Y2Lu2O3S3 (Pm)

Y2Lu2O3S3 was modelled from Y4O3S3 (Pm; itself made from La2O3 by substitution) by replacing 50% of the Y by Lu in an ordered pattern.

Method
VASP relaxed the cell in PBEsol, with PBE PAW potentials (O, S, Y_sv, Lu), a 520 eV cutoff, Gaussian smearing of 0.02 eV. That geometry also served for the hybrid PBEsol0 (VASP) and r2SCAN (VASP). A copy was also relaxed with the machine-learned potential MACE-MPA-0.

Computing times, on virtual CPUs of a shared server
Method | k-points | One run
PBEsol (VASP) | 4×7×3 | 4.8 min on 1 CPU
r2SCAN (VASP) | 4×7×3 | 11 min on 1 CPU
PBEsol0 (VASP) | 2×4×2 | 11 min on 8 CPUs
MACE-MPA-0 | n/a | under 1 s on 1 CPU
One run is the wall time to compute the 10-atom cell from scratch, at fixed geometry with those k-points, plus any analysis of its bands, orbitals and charges, which differs between methods.

The formation energy's elemental references include the S8 molecule.

Structure
data_Y2Lu2O3S3
_symmetry_space_group_name_H-M 'Pm'
_symmetry_Int_Tables_number 6
_cell_length_a 6.334
_cell_length_b 3.694
_cell_length_c 7.648
_cell_angle_alpha 90
_cell_angle_beta 94.73
_cell_angle_gamma 90
loop_
_atom_site_label
_atom_site_fract_x
_atom_site_fract_y
_atom_site_fract_z
O1 0.0549 0 0.9285
O2 0.6155 0 0.6773
O3 0.3742 0.5 0.8484
S1 0.7724 0.5 0.1656
S2 0.3173 0 0.3197
S3 0.974 0.5 0.5592
Lu1 0.1857 0.5 0.0768
Lu2 0.7237 0 0.4027
Y1 0.2606 0 0.7008
Y2 0.7217 0.5 0.8209

Properties
Band gap (eV): PBEsol gives 2.06, PBEsol0 gives 3.84, r2SCAN gives 2.56
Formation energy (eV/atom): PBEsol gives −2.824, MACE-MPA-0 gives −2.844
Volume per atom (Å³): PBEsol gives 17.84, MACE-MPA-0 gives 19.01
Harmonic-mean electron mass (m_e): PBEsol gives 0.769

In PBEsol the gap is nearly direct; the valence edge is mainly S p; the conduction edge is mainly Lu d and Y d.

Stability
At 0 K, MACE-MPA-0 finds almost no stiffness against one strain. Its PBEsol energy of mixing from Y4O3S3 and Lu4O3S3 in the Pm structure is +4 meV/atom.